Trigonal CoNi2Fe2 from first principles

This crystal was built from CoNi2Cu2 (R3m; itself made from Ni by substitution) by replacing Cu by Fe.

The geometry is from PBEsol (420 eV cutoff) under symmetry constraints. Single-point runs followed with r2SCAN. Values from the machine-learned potential PET-OMat-S follow a separate relaxation.

Computing times, on virtual CPUs of a shared Intel Xeon (Granite Rapids) server
Method | k-points | One run
PBEsol | 16×16×16 | 1.8 min on 12 CPUs
r2SCAN | 16×16×16 | 2.8 min on 6 CPUs
PET-OMat-S | n/a | under 1 s on 1 CPU
One run is the wall time to compute the 5-atom cell from scratch, at fixed geometry with those k-points, plus any analysis of its bands, orbitals and charges, which differs between methods.

The density of states is a broadened average over interpolated bands, and can be 20% or more from the value at the Fermi level itself. Bulk CoNi2Fe2 was computed with parallel spins. At its relaxed geometry under PBEsol, the lower of two antiparallel starts ends about 35 meV per magnetic atom higher, and no other order was tried.

The crystal is trigonal (R3m). Its primitive cell in extended XYZ format, in Å:
5
Lattice="-1.2332 2.136 0 -1.2332 -2.136 0 1.2332 -0.712 10.1615" pbc="T T T"
Co -1.233 -0.712 4.082
Ni -1.233 -0.712 10.16
Ni 0 0 6.091
Fe 0 -1.424 8.121
Fe -1.233 0.712 2.03

At 0 K, PET-OMat-S finds no imaginary vibration in a supercell of 80 atoms. In PBEsol it is unstable against its elements.

Property | PBEsol | PET-OMat-S | r2SCAN
Formation energy (eV/atom) | 0.028 | 0.008 | n/a
Spin moment per atom (μB) | 1.57 | n/a | 1.76
Volume per atom (Å³) | 10.71 | 11.14 | n/a
Bulk modulus (GPa) | n/a | 164 | n/a
Density of states at E_F (states/eV per atom) | 1.14 | n/a | 0.87

It has no band gap in PBEsol, and the states at the Fermi level are mainly Fe d, Ni d and Co d.